Relaxed structures: Al3P2As

Hydrostatic pressure was applied to Al3P2As. The atoms and the lattice relaxed at each pressure.

Al3P2As (Imm2), at 1 GPa, relaxed in r2SCAN (VASP):
{"group": "Imm2", "cell": {"a": 3.902, "b": 11.705, "c": 5.517}, "sites": [["Al", "2a", 0, 0, 0.0109], ["Al", "4d", 0, 0.3292, 0.9946], ["As", "2b", 0, 0.5, 0.249], ["P", "4d", 0, 0.1675, 0.2505]]}

Al3P2As (Imm2), at 1 GPa, relaxed in PBEsol (VASP):
{"group": "Imm2", "cell": {"a": 3.902, "b": 11.704, "c": 5.516}, "sites": [["Al", "2a", 0, 0, 0.0114], ["Al", "4d", 0, 0.329, 0.9943], ["As", "2b", 0, 0.5, 0.2487], ["P", "4d", 0, 0.1675, 0.2506]]}

Al3P2As (Imm2), at 2 GPa, relaxed in r2SCAN (VASP):
{"group": "Imm2", "cell": {"a": 3.888, "b": 11.662, "c": 5.497}, "sites": [["Al", "2a", 0, 0, 0.0109], ["Al", "4d", 0, 0.3292, 0.9946], ["As", "2b", 0, 0.5, 0.2489], ["P", "4d", 0, 0.1675, 0.2505]]}

Al3P2As (Imm2), at 2 GPa, relaxed in PBEsol (VASP):
{"group": "Imm2", "cell": {"a": 3.888, "b": 11.659, "c": 5.495}, "sites": [["Al", "2a", 0, 0, 0.9886], ["Al", "4d", 0, 0.329, 0.0057], ["As", "2b", 0, 0.5, 0.7514], ["P", "4d", 0, 0.1675, 0.7493]]}

Al3P2As (Imm2), at 3 GPa, relaxed in r2SCAN (VASP):
{"group": "Imm2", "cell": {"a": 3.875, "b": 11.622, "c": 5.478}, "sites": [["Al", "2a", 0, 0, 0.0109], ["Al", "4d", 0, 0.3292, 0.9945], ["As", "2b", 0, 0.5, 0.2488], ["P", "4d", 0, 0.1675, 0.2506]]}

Al3P2As (Imm2), at 3 GPa, relaxed in PBEsol (VASP):
{"group": "Imm2", "cell": {"a": 3.874, "b": 11.617, "c": 5.475}, "sites": [["Al", "2a", 0, 0, 0.0114], ["Al", "4d", 0, 0.329, 0.9943], ["As", "2b", 0, 0.5, 0.2486], ["P", "4d", 0, 0.1675, 0.2507]]}
